Relaxed structures: ThSi2

Films of ThSi2 were cut with (11-20) or (10-11) faces. Each has the bulk's composition, and bare surfaces. The in-plane lattice was held at the bulk's, and all atoms relaxed.

ThSi2 (P6/mmm), relaxed in r2SCAN (our DFT code):
{"group": "P6/mmm", "cell": {"a": 4.113, "c": 4.178}, "sites": [["Si", "2d", "1/3", "2/3", 0.5], ["Th", "1a", 0, 0, 0]]}

ThSi2 (P6/mmm), relaxed in PBEsol (our DFT code):
{"group": "P6/mmm", "cell": {"a": 4.091, "c": 4.117}, "sites": [["Si", "2d", "1/3", "2/3", 0.5], ["Th", "1a", 0, 0, 0]]}

ThSi2 (P6/mmm), relaxed in GAM (VASP):
{"group": "P6/mmm", "cell": {"a": 4.011, "c": 3.986}, "sites": [["Si", "2d", "1/3", "2/3", 0.5], ["Th", "1a", 0, 0, 0]]}

ThSi2 (P6/mmm), relaxed in r2SCAN+SOC (our DFT code):
{"group": "P6/mmm", "cell": {"a": 4.115, "c": 4.166}, "sites": [["Si", "2d", "1/3", "2/3", 0.5], ["Th", "1a", 0, 0, 0]]}

The (11-20) surface of ThSi2 (P6/mmm), 12.3 Å film, relaxed in r2SCAN (our DFT code):
18
Lattice="4.1775 0 0 0 7.1232 0 0 0 23.2278" pbc="T T F"
Si 2.089 1.24 6.474
Si 2.089 5.883 6.474
Th 0 3.562 6.726
Th 0 0 8.521
Si 2.089 2.356 8.544
Si 2.089 4.767 8.544
Si 2.089 1.174 10.585
Th 0 3.562 10.615
Si 2.089 5.949 10.585
Th 0 0 12.613
Si 2.089 2.388 12.643
Si 2.089 4.735 12.643
Si 2.089 1.205 14.684
Th 0 3.562 14.707
Si 2.089 5.918 14.684
Th 0 0 16.502
Si 2.089 2.322 16.754
Si 2.089 4.802 16.754

The (11-20) surface of ThSi2 (P6/mmm), 12.3 Å film, relaxed in PBEsol (our DFT code):
18
Lattice="4.1173 0 0 0 7.0855 0 0 0 23.2278" pbc="T T F"
Si 2.059 1.23 6.48
Si 2.059 5.855 6.48
Th 0 3.543 6.738
Th 0 0 8.546
Si 2.059 2.341 8.554
Si 2.059 4.745 8.554
Si 2.059 1.17 10.591
Th 0 3.543 10.619
Si 2.059 5.915 10.591
Th 0 0 12.609
Si 2.059 2.373 12.637
Si 2.059 4.713 12.637
Si 2.059 1.202 14.674
Th 0 3.543 14.682
Si 2.059 5.884 14.674
Th 0 0 16.49
Si 2.059 2.312 16.747
Si 2.059 4.773 16.747

The (11-20) surface of ThSi2 (P6/mmm), 12.3 Å film, relaxed in GAM (VASP):
18
Lattice="3.9867 0 0 0 6.9467 0 0 0 23.2278" pbc="T T F"
Si 1.993 1.182 6.533
Si 1.993 5.764 6.533
Th 0 3.473 6.772
Th 0 0 8.616
Si 1.993 2.295 8.591
Si 1.993 4.652 8.591
Si 1.993 1.153 10.611
Th 0 3.473 10.617
Si 1.993 5.793 10.611
Th 0 0 12.611
Si 1.993 2.32 12.617
Si 1.993 4.627 12.617
Si 1.993 1.179 14.637
Th 0 3.473 14.612
Si 1.993 5.768 14.637
Th 0 0 16.456
Si 1.993 2.291 16.695
Si 1.993 4.656 16.695

The (11-20) surface of ThSi2 (P6/mmm), 12.3 Å film, relaxed in r2SCAN+SOC (our DFT code):
18
Lattice="4.1657 0 0 0 7.1265 0 0 0 23.2278" pbc="T T F"
Si 2.083 1.24 6.47
Si 2.083 5.886 6.47
Th 0 3.563 6.725
Th 0 0 8.522
Si 2.083 2.357 8.543
Si 2.083 4.77 8.543
Si 2.083 1.175 10.585
Th 0 3.563 10.615
Si 2.083 5.952 10.585
Th 0 0 12.613
Si 2.083 2.389 12.643
Si 2.083 4.738 12.643
Si 2.083 1.206 14.684
Th 0 3.563 14.705
Si 2.083 5.92 14.684
Th 0 0 16.502
Si 2.083 2.323 16.758
Si 2.083 4.803 16.758

The (10-11) surface of ThSi2 (P6/mmm), 10.7 Å film, relaxed in r2SCAN (our DFT code):
12
Lattice="5.8621 0.0103 0 -1.4494 3.8487 0 0 0 21.9519" pbc="T T F"
Si 0.06 2.22 6.431
Th 2.871 1.081 7.06
Si 4.292 3.814 7.139
Si 3.021 3.335 9.157
Th 0.016 2.203 9.636
Si 2.962 1.115 10.056
Si 1.522 0.573 11.896
Th 3.018 3.334 12.316
Si 0.013 2.202 12.795
Si 4.604 1.734 14.813
Th 1.612 0.607 14.891
Si 2.974 3.317 15.521

The (10-11) surface of ThSi2 (P6/mmm), 10.7 Å film, relaxed in PBEsol (our DFT code):
12
Lattice="5.804 0.0001 0 -1.4417 3.8283 0 0 0 21.9519" pbc="T T F"
Si 0.102 2.224 6.46
Th 2.872 1.082 7.096
Si 4.276 3.796 7.184
Si 2.998 3.315 9.181
Th 0.027 2.196 9.638
Si 2.942 1.108 10.072
Si 1.494 0.563 11.88
Th 2.968 3.303 12.313
Si -0.004 2.184 12.771
Si 4.523 1.703 14.768
Th 1.564 0.589 14.855
Si 2.893 3.275 15.491

The (10-11) surface of ThSi2 (P6/mmm), 10.7 Å film, relaxed in GAM (VASP):
12
Lattice="5.6552 -0.0131 0 -1.4135 3.7534 0 0 0 21.9519" pbc="T T F"
Si 0.065 2.167 6.493
Th 2.842 1.07 7.186
Si 4.23 3.736 7.359
Si 2.911 3.239 9.237
Th 0.049 2.161 9.639
Si 2.891 1.089 10.123
Si 1.428 0.538 11.829
Th 2.856 3.218 12.313
Si -0.006 2.14 12.715
Si 4.33 1.631 14.593
Th 1.476 0.556 14.766
Si 2.84 3.212 15.459

The (10-11) surface of ThSi2 (P6/mmm), 10.7 Å film, relaxed in r2SCAN+SOC (our DFT code):
12
Lattice="5.8551 0.0067 0 -1.4501 3.8505 0 0 0 21.9519" pbc="T T F"
Si 0.071 2.225 6.43
Th 2.877 1.084 7.065
Si 4.297 3.816 7.138
Si 3.023 3.337 9.158
Th 0.019 2.206 9.636
Si 2.961 1.115 10.059
Si 1.516 0.571 11.893
Th 3.008 3.331 12.316
Si 0.004 2.2 12.794
Si 4.585 1.727 14.813
Th 1.6 0.602 14.887
Si 2.956 3.311 15.522
